Relaxed structures: RuPt

In RuPt, every Ru atom was replaced by Co or Ni. Each began in the structure of RuPt, and the atoms and the lattice relaxed within its symmetry.

RuPt (P4/mmm), relaxed in HSEsol (our DFT code):
{"group": "P4/mmm", "cell": {"a": 2.676, "c": 3.865}, "sites": [["Pt", "1d", 0.5, 0.5, 0.5], ["Ru", "1a", 0, 0, 0]]}

NiPt (P4/mmm), spin-polarized, relaxed in HSE06 (our DFT code):
{"group": "P4/mmm", "cell": {"a": 2.752, "c": 3.589}, "sites": [["Ni", "1a", 0, 0, 0], ["Pt", "1d", 0.5, 0.5, 0.5]]}

NiPt (P4/mmm), spin-polarized, relaxed in HSEsol (our DFT code):
{"group": "P4/mmm", "cell": {"a": 2.721, "c": 3.546}, "sites": [["Ni", "1a", 0, 0, 0], ["Pt", "1d", 0.5, 0.5, 0.5]]}

NiPt (P4/mmm), spin-polarized, relaxed in AM05 (SIESTA):
{"group": "P4/mmm", "cell": {"a": 2.673, "c": 3.579}, "sites": [["Ni", "1a", 0, 0, 0], ["Pt", "1d", 0.5, 0.5, 0.5]]}

NiPt (P4/mmm), held on the lattice of RuPt, spin-polarized, relaxed in r2SCAN (our DFT code):
{"group": "P4/mmm", "cell": {"a": 2.715, "c": 3.893}, "sites": [["Ni", "1a", 0, 0, 0], ["Pt", "1d", 0.5, 0.5, 0.5]]}

NiPt (P4/mmm), held on the lattice of RuPt, spin-polarized, relaxed in PBEsol (VASP):
{"group": "P4/mmm", "cell": {"a": 2.703, "c": 3.867}, "sites": [["Ni", "1a", 0, 0, 0], ["Pt", "1d", 0.5, 0.5, 0.5]]}

NiPt (P4/mmm), held on the lattice of RuPt, spin-polarized, relaxed in LDA (our DFT code):
{"group": "P4/mmm", "cell": {"a": 2.688, "c": 3.844}, "sites": [["Ni", "1a", 0, 0, 0], ["Pt", "1d", 0.5, 0.5, 0.5]]}

NiPt (P4/mmm), held on the lattice of RuPt, spin-polarized, relaxed in HSE06 (our DFT code):
{"group": "P4/mmm", "cell": {"a": 2.693, "c": 3.895}, "sites": [["Ni", "1a", 0, 0, 0], ["Pt", "1d", 0.5, 0.5, 0.5]]}

NiPt (P4/mmm), held on the lattice of RuPt, spin-polarized, relaxed in HSEsol (our DFT code):
{"group": "P4/mmm", "cell": {"a": 2.676, "c": 3.864}, "sites": [["Ni", "1a", 0, 0, 0], ["Pt", "1d", 0.5, 0.5, 0.5]]}

NiPt (P4/mmm), held on the lattice of RuPt, spin-polarized, relaxed in AM05 (SIESTA):
{"group": "P4/mmm", "cell": {"a": 2.698, "c": 3.86}, "sites": [["Ni", "1a", 0, 0, 0], ["Pt", "1d", 0.5, 0.5, 0.5]]}
